Relaxed structures: Tl2SnSe3

In Tl2SnSe3, every Sn atom was replaced by Si or Pb. Each began in the structure of Tl2SnSe3, and the atoms and the lattice relaxed within its symmetry.

Tl2SnSe3 (P-1), relaxed in PBEsol (GPAW):
{"group": "P-1", "cell": {"a": 6.453, "b": 7.136, "c": 7.952, "alpha": 78.99, "beta": 81.2, "gamma": 78.01}, "sites": [["Se", "2i", 0.1883, 0.1752, 0.029], ["Se", "2i", 0.2406, 0.0865, 0.5591], ["Se", "2i", 0.3431, 0.601, 0.3031], ["Sn", "2i", 0.1481, 0.9421, 0.3077], ["Tl", "2i", 0.1032, 0.5142, 0.7017], ["Tl", "2i", 0.3745, 0.7585, 0.9069]]}

Tl2SiSe3 (P-1), relaxed in PBEsol (GPAW):
{"group": "P-1", "cell": {"a": 6.554, "b": 6.569, "c": 8.4, "alpha": 76.24, "beta": 76.78, "gamma": 77.6}, "sites": [["Se", "2i", 0.0319, 0.2299, 0.5542], ["Se", "2i", 0.1785, 0.1869, 0.0868], ["Se", "2i", 0.3915, 0.7171, 0.6932], ["Si", "2i", 0.0542, 0.8663, 0.6706], ["Tl", "2i", 0.2281, 0.6643, 0.0676], ["Tl", "2i", 0.4858, 0.1736, 0.6949]]}

Tl2PbSe3 (P-1), held on the lattice of Tl2SnSe3, relaxed in PBEsol (GPAW):
{"group": "P-1", "cell": {"a": 6.457, "b": 7.133, "c": 7.956, "alpha": 78.89, "beta": 81.1, "gamma": 78.01}, "sites": [["Pb", "2i", 0.039, 0.9803, 0.2805], ["Se", "2i", 0.2061, 0.1557, 0.9501], ["Se", "2i", 0.275, 0.6057, 0.2879], ["Se", "2i", 0.3882, 0.1424, 0.4432], ["Tl", "2i", 0.2474, 0.5, 0.6672], ["Tl", "2i", 0.4289, 0.7613, 0.9279]]}
